Relaxed structures: HfZrN2

One point defect at a time was put into HfZrN2: N vacancy; N interstitial; H interstitial. The perfect cell has 36 atoms. Its lattice was held, and the atoms relaxed.

A neutral N vacancy in HfZrN2 (P-6m2), 36-atom cell, relaxed in PBEsol (VASP):
{"group": "R3m", "cell": {"a": 9.425, "c": 16.243}, "sites": [["Hf", "9b", 0.1067, 0.5533, 0.5013], ["Hf", "9b", 0.11, 0.555, 0.1672], ["Hf", "9b", 0.1109, 0.2218, 0.1663], ["N", "3a", 0, 0, 0.0838], ["N", "3a", 0, 0, 0.2487], ["N", "3a", 0, 0, 0.4192], ["N", "3a", 0, 0, 0.5856], ["N", "3a", 0, 0, 0.9103], ["N", "18c", 0, 0.3354, 0.7513], ["N", "18c", 0.0001, 0.3334, 0.9153], ["Zr", "9b", 0.2202, 0.4403, 0.3326], ["Zr", "9b", 0.2217, 0.4433, 0.6662], ["Zr", "9b", 0.2219, 0.111, 0.3337]]}

A neutral N interstitial in HfZrN2 (P-6m2), 36-atom cell, relaxed in PBEsol (VASP):
37
Lattice="-4.7125 -2.7208 -5.4143 0 -5.4415 5.4143 -4.7125 2.7208 5.4143" pbc="T T T"
N -4.795 -2.734 -4.114
Hf -3.312 -1.738 -2.869
Hf -6.326 -1.795 -2.772
Hf -4.769 -4.519 -2.742
N -4.829 -2.701 -1.414
Zr -4.775 -6.336 -0.053
Zr -1.613 -0.936 -0.087
Zr -6.326 -3.596 -0.004
Zr -7.884 -0.873 -0.038
Zr -4.768 -0.873 -0.038
Zr -3.308 -3.65 0.097
N -6.326 -5.415 1.341
N -3.191 -5.418 1.336
N -1.613 -2.707 1.306
N -3.144 -0.013 1.3
N -7.855 -2.653 1.38
N -4.796 -2.653 1.38
N -6.326 0.05 1.375
Hf -4.627 0.982 2.545
Hf -7.877 -4.499 2.689
Hf -4.774 -4.499 2.689
Hf -1.613 -4.519 2.668
Hf -3.17 -1.798 2.673
Hf -6.326 -1.748 2.719
N -6.326 -5.413 4.003
N -3.204 -5.41 3.98
N -7.919 -2.7 4.024
N -4.733 -2.7 4.024
N -1.613 -2.697 4.001
N -7 0.012 4.002
N -5.652 0.012 4.002
N -3.11 0.02 4
Zr -6.326 -3.592 5.377
Zr -3.164 -3.615 5.361
Zr -4.631 -0.929 5.511
N -4.748 -2.697 6.75
N -4.735 -2.689 9.394

A neutral H interstitial in HfZrN2 (P-6m2), 36-atom cell, relaxed in PBEsol (VASP):
{"group": "R3m", "cell": {"a": 9.425, "c": 16.243}, "sites": [["H", "3a", 0, 0, 0.1099], ["Hf", "3a", 0, 0, 0.2791], ["Hf", "3a", 0, 0, 0.6099], ["Hf", "3a", 0, 0, 0.941], ["Hf", "18c", 0.0001, 0.3331, 0.61], ["N", "9b", 0.2212, 0.4424, 0.6912], ["N", "9b", 0.2213, 0.4427, 0.8621], ["N", "9b", 0.2216, 0.1108, 0.692], ["N", "9b", 0.2216, 0.4433, 0.0253], ["N", "9b", 0.2218, 0.4435, 0.5277], ["N", "9b", 0.2222, 0.4443, 0.1949], ["Zr", "9b", 0.1093, 0.5547, 0.7766], ["Zr", "9b", 0.1108, 0.2217, 0.7768], ["Zr", "9b", 0.111, 0.5555, 0.1098]]}
